Relaxed structures: TaNbN2

In TaNbN2, every Nb atom was replaced by Mo or W. Each began in the structure of TaNbN2, and the atoms and the lattice relaxed within its symmetry.

TaNbN2 (Cmc21), relaxed in PBEsol (VASP):
{"group": "Cmc2_1", "cell": {"a": 5.731, "b": 5.859, "c": 5.074}, "sites": [["N", "8b", 0.249, 0.375, 0.8333], ["Nb", "4a", 0, 0.1248, 0.0005], ["Ta", "4a", 0, 0.3748, 0.4995]]}

TaNbN2 (Cmc21), relaxed in LDA (Quantum ESPRESSO):
{"group": "Cmc2_1", "cell": {"a": 5.694, "b": 5.825, "c": 5.044}, "sites": [["N", "8b", 0.2488, 0.375, 0.8333], ["Nb", "4a", 0, 0.1248, 0.0005], ["Ta", "4a", 0, 0.3748, 0.4995]]}

TaNbN2 (Cmc21), relaxed in MS0 (VASP):
{"group": "Cmc2_1", "cell": {"a": 5.75, "b": 5.876, "c": 5.089}, "sites": [["N", "8b", 0.2487, 0.375, 0.8334], ["Nb", "4a", 0, 0.125, 0.0004], ["Ta", "4a", 0, 0.375, 0.4995]]}

TaMoN2 (Cmc21), relaxed in LDA (Quantum ESPRESSO):
{"group": "Cmc2_1", "cell": {"a": 5.641, "b": 5.74, "c": 4.987}, "sites": [["Mo", "4a", 0, 0.1273, 0.9994], ["N", "8b", 0.2467, 0.3765, 0.8334], ["Ta", "4a", 0, 0.3716, 0.5004]]}

TaMoN2 (Cmc21), relaxed in MS0 (VASP):
{"group": "Cmc2_1", "cell": {"a": 5.696, "b": 5.796, "c": 5.038}, "sites": [["Mo", "4a", 0, 0.1284, 0.9993], ["N", "8b", 0.2457, 0.3769, 0.8333], ["Ta", "4a", 0, 0.3715, 0.5007]]}

TaWN2 (Cmc21), relaxed in PBEsol (VASP):
{"group": "Cmc2_1", "cell": {"a": 5.727, "b": 5.781, "c": 5.009}, "sites": [["N", "8b", 0.2484, 0.3758, 0.8333], ["Ta", "4a", 0, 0.3733, 0.5005], ["W", "4a", 0, 0.1266, 0.9996]]}

TaWN2 (Cmc21), relaxed in LDA (Quantum ESPRESSO):
{"group": "Cmc2_1", "cell": {"a": 5.685, "b": 5.745, "c": 4.978}, "sites": [["N", "8b", 0.2484, 0.3758, 0.8333], ["Ta", "4a", 0, 0.3733, 0.5005], ["W", "4a", 0, 0.1265, 0.9997]]}

TaMoN2 (Cmc21), held on the lattice of TaNbN2, relaxed in PBEsol (VASP):
{"group": "Cmc2_1", "cell": {"a": 5.731, "b": 5.856, "c": 5.077}, "sites": [["Mo", "4a", 0, 0.1281, 0.9991], ["N", "8b", 0.2459, 0.3763, 0.8335], ["Ta", "4a", 0, 0.3717, 0.5005]]}

TaMoN2 (Cmc21), held on the lattice of TaNbN2, relaxed in LDA (Quantum ESPRESSO):
{"group": "Cmc2_1", "cell": {"a": 5.695, "b": 5.821, "c": 5.048}, "sites": [["Mo", "4a", 0, 0.1278, 0.9991], ["N", "8b", 0.2461, 0.3763, 0.8335], ["Ta", "4a", 0, 0.3717, 0.5005]]}
